Relaxed structures: GaN

Films of GaN with (10-10) faces were cut to different thicknesses. Each has the bulk's composition, and bare surfaces. The in-plane lattice was held at the bulk's, and all atoms relaxed.

The (10-10) surface of GaN (P63mc), 5.6 Å film, relaxed in PBE (VASP):
8
Lattice="5.2443 0 0 0 3.2189 0 0 0 16.717" pbc="T T F"
N 0.701 1.609 6.518
Ga 2.508 1.609 6.833
Ga 0.015 0 7.205
N 3.332 0 7.385
N 0.71 0 9.332
Ga 2.638 0 9.512
Ga 5.13 1.609 9.884
N 3.323 1.609 10.199

The (10-10) surface of GaN (P63mc), 8.4 Å film, relaxed in PBE (VASP):
12
Lattice="5.2443 0 0 0 3.2189 0 0 0 19.5048" pbc="T T F"
N 0.675 1.609 6.519
Ga 2.484 1.609 6.787
Ga 0.041 0 7.306
N 3.321 0 7.403
N 0.673 0 9.285
Ga 2.64 0 9.357
Ga 0.018 1.609 10.147
N 3.295 1.609 10.219
N 0.698 1.609 12.102
Ga 2.663 1.609 12.199
Ga 5.106 0 12.718
N 3.298 0 12.985

The (10-10) surface of GaN (P63mc), 11.2 Å film, relaxed in PBE (VASP):
16
Lattice="5.2443 0 0 0 3.2189 0 0 0 22.2925" pbc="T T F"
N 0.668 1.609 6.518
Ga 2.477 1.609 6.778
Ga 0.041 0 7.32
N 3.316 0 7.404
N 0.661 0 9.285
Ga 2.624 0 9.337
Ga 0.03 1.609 10.189
N 3.294 1.609 10.216
N 0.672 1.609 12.077
Ga 2.652 1.609 12.103
Ga 0.002 0 12.955
N 3.283 0 13.007
N 0.693 0 14.888
Ga 2.663 0 14.972
Ga 5.099 1.609 15.515
N 3.29 1.609 15.774
